Relaxed structures: CaSb2

The outermost plane of Ca on both faces of a (010) film of CaSb2 was replaced by Mg, Ba or Eu. The film has 12 atoms in its cell. They relaxed, at the in-plane lattice that an earlier step gave it.

A (010) film of CaSb2, about 9 Å thick, relaxed in PBE:
12
Lattice="4.6848 0.0225 0 -2.2899 8.5786 0 0 0 19.4258" pbc="T T F"
Sb 1.193 4.825 6.402
Ca 3.545 2.648 6.454
Sb 1.174 0.072 6.626
Ca -1.145 6.002 8.401
Sb 3.51 0.098 8.476
Sb 1.206 3.201 8.743
Sb 1.189 5.4 10.683
Sb -1.116 8.503 10.95
Ca 3.54 2.599 11.025
Sb 1.22 8.529 12.8
Sb 1.202 3.776 13.024
Ca -1.15 5.953 12.972

A (010) film of CaSb2, about 9 Å thick, with Mg for the outermost Ca, relaxed in PBE:
12
Lattice="4.6848 0.0225 0 -2.2899 8.5786 0 0 0 19.6215" pbc="T T F"
Sb 1.488 4.376 6.452
Sb -1.342 8.56 6.575
Mg 3.863 2.623 6.664
Ca -1.108 5.897 8.337
Sb 3.28 0.235 8.391
Sb 1.242 3.095 9.012
Sb 1.153 5.506 10.61
Sb -0.885 8.367 11.231
Ca 3.503 2.704 11.285
Sb 3.736 0.042 13.047
Mg -1.468 5.978 12.958
Sb 0.906 4.225 13.17

A (010) film of CaSb2, about 9 Å thick, with Ba for the outermost Ca, relaxed in PBE:
12
Lattice="4.6848 0.0225 0 -2.2899 8.5786 0 0 0 19.6215" pbc="T T F"
Ba 3.53 2.648 6.12
Sb 1.181 5.144 6.557
Sb -1.108 8.54 6.76
Sb 3.512 0.079 8.598
Sb 1.2 3.291 8.716
Ca -1.15 6.01 8.661
Sb 1.195 5.31 10.906
Ca 3.545 2.591 10.961
Sb -1.117 8.522 11.023
Sb 3.503 0.061 12.861
Sb 1.214 3.457 13.064
Ba -1.135 5.953 13.501

A (010) film of CaSb2, about 9 Å thick, with Eu for the outermost Ca, spin-polarized, relaxed in PBE:
12
Lattice="4.6848 0.0225 0 -2.2899 8.5786 0 0 0 19.6215" pbc="T T F"
Eu 3.539 2.619 6.546
Sb 1.191 4.885 6.499
Sb 1.179 0.074 6.736
Ca -1.144 6.02 8.542
Sb 3.515 0.055 8.592
Sb 1.194 3.212 8.812
Sb 1.201 5.389 10.81
Sb -1.12 8.546 11.03
Ca 3.539 2.581 11.079
Sb 1.216 8.527 12.885
Sb 1.204 3.716 13.122
Eu -1.144 5.982 13.075
